Relaxed structures: RhCo3Ni2Ga6

Biaxial strain was applied to RhCo3Ni2Ga6 in the (110) plane. Positive strain is tensile. Indices refer to the conventional cell of the ordered crystal (I4/mmm). The atoms and the rest of the lattice relaxed, so that the only stress is the imposed one.

RhCo3Ni2Ga6 (I4/mmm), spin-polarized, relaxed in r2SCAN:
{"group": "I4/mmm", "cell": {"a": 4.097, "c": 17.469}, "sites": [["Co", "2b", 0, 0, 0.5], ["Co", "4e", 0, 0, 0.332], ["Ga", "4d", 0, 0.5, 0.25], ["Ga", "8g", 0, 0.5, 0.0858], ["Ni", "4e", 0, 0, 0.1684], ["Rh", "2a", 0, 0, 0]]}

RhCo3Ni2Ga6 (I4/mmm), -3% biaxial strain in the (110) plane, spin-polarized, relaxed in r2SCAN:
{"group": "Fmmm", "cell": {"a": 5.621, "b": 6.042, "c": 16.937}, "sites": [["Co", "4b", 0, 0, 0.5], ["Co", "8i", 0, 0, 0.3321], ["Ga", "8f", 0.25, 0.25, 0.25], ["Ga", "16j", 0.25, 0.25, 0.0858], ["Ni", "8i", 0, 0, 0.1685], ["Rh", "4a", 0, 0, 0]]}

RhCo3Ni2Ga6 (I4/mmm), -3% biaxial strain in the (110) plane, spin-polarized, relaxed in PBEsol:
{"group": "Fmmm", "cell": {"a": 5.583, "b": 6.114, "c": 16.845}, "sites": [["Co", "4b", 0, 0, 0.5], ["Co", "8i", 0, 0, 0.333], ["Ga", "8f", 0.25, 0.25, 0.25], ["Ga", "16j", 0.25, 0.25, 0.0864], ["Ni", "8i", 0, 0, 0.1701], ["Rh", "4a", 0, 0, 0]]}

RhCo3Ni2Ga6 (I4/mmm), -1.5% biaxial strain in the (110) plane, spin-polarized, relaxed in r2SCAN:
{"group": "Fmmm", "cell": {"a": 5.708, "b": 5.915, "c": 17.199}, "sites": [["Co", "4b", 0, 0, 0.5], ["Co", "8i", 0, 0, 0.3319], ["Ga", "8f", 0.25, 0.25, 0.25], ["Ga", "16j", 0.25, 0.25, 0.0858], ["Ni", "8i", 0, 0, 0.1684], ["Rh", "4a", 0, 0, 0]]}

RhCo3Ni2Ga6 (I4/mmm), -1.5% biaxial strain in the (110) plane, spin-polarized, relaxed in PBEsol:
{"group": "Fmmm", "cell": {"a": 5.67, "b": 5.92, "c": 17.105}, "sites": [["Co", "4b", 0, 0, 0.5], ["Co", "8i", 0, 0, 0.3331], ["Ga", "8f", 0.25, 0.25, 0.25], ["Ga", "16j", 0.25, 0.25, 0.0868], ["Ni", "8i", 0, 0, 0.1701], ["Rh", "4a", 0, 0, 0]]}

RhCo3Ni2Ga6 (I4/mmm), +1.5% biaxial strain in the (110) plane, spin-polarized, relaxed in r2SCAN:
{"group": "Fmmm", "cell": {"a": 5.69, "b": 5.882, "c": 17.723}, "sites": [["Co", "4b", 0, 0, 0.5], ["Co", "8i", 0, 0, 0.332], ["Ga", "8f", 0.25, 0.25, 0.25], ["Ga", "16j", 0.25, 0.25, 0.0858], ["Ni", "8i", 0, 0, 0.1685], ["Rh", "4a", 0, 0, 0]]}

RhCo3Ni2Ga6 (I4/mmm), +1.5% biaxial strain in the (110) plane, spin-polarized, relaxed in PBEsol:
{"group": "Fmmm", "cell": {"a": 5.635, "b": 5.842, "c": 17.626}, "sites": [["Co", "4b", 0, 0, 0.5], ["Co", "8i", 0, 0, 0.3336], ["Ga", "8f", 0.25, 0.25, 0.25], ["Ga", "16j", 0.25, 0.25, 0.0866], ["Ni", "8i", 0, 0, 0.1699], ["Rh", "4a", 0, 0, 0]]}

RhCo3Ni2Ga6 (I4/mmm), +3% biaxial strain in the (110) plane, spin-polarized, relaxed in r2SCAN:
{"group": "Fmmm", "cell": {"a": 5.596, "b": 5.969, "c": 17.985}, "sites": [["Co", "4b", 0, 0, 0.5], ["Co", "8i", 0, 0, 0.3321], ["Ga", "8f", 0.25, 0.25, 0.25], ["Ga", "16j", 0.25, 0.25, 0.0857], ["Ni", "8i", 0, 0, 0.1687], ["Rh", "4a", 0, 0, 0]]}

RhCo3Ni2Ga6 (I4/mmm), +3% biaxial strain in the (110) plane, spin-polarized, relaxed in PBEsol:
{"group": "Fmmm", "cell": {"a": 5.523, "b": 5.929, "c": 17.887}, "sites": [["Co", "4b", 0, 0, 0.5], ["Co", "8i", 0, 0, 0.3337], ["Ga", "8f", 0.25, 0.25, 0.25], ["Ga", "16j", 0.25, 0.25, 0.0864], ["Ni", "8i", 0, 0, 0.17], ["Rh", "4a", 0, 0, 0]]}

RhCo3Ni2Ga6 (I4/mmm), +3% biaxial strain in the (110) plane, other dimensions held, spin-polarized, relaxed in r2SCAN:
{"group": "Fmmm", "cell": {"a": 5.795, "b": 5.969, "c": 17.985}, "sites": [["Co", "4b", 0, 0, 0.5], ["Co", "8i", 0, 0, 0.3319], ["Ga", "8f", 0.25, 0.25, 0.25], ["Ga", "16j", 0.25, 0.25, 0.0855], ["Ni", "8i", 0, 0, 0.1684], ["Rh", "4a", 0, 0, 0]]}

RhCo3Ni2Ga6 (I4/mmm), +3% biaxial strain in the (110) plane, other dimensions held, spin-polarized, relaxed in PBEsol:
{"group": "Fmmm", "cell": {"a": 5.756, "b": 5.929, "c": 17.887}, "sites": [["Co", "4b", 0, 0, 0.5], ["Co", "8i", 0, 0, 0.3341], ["Ga", "8f", 0.25, 0.25, 0.25], ["Ga", "16j", 0.25, 0.25, 0.0862], ["Ni", "8i", 0, 0, 0.1702], ["Rh", "4a", 0, 0, 0]]}
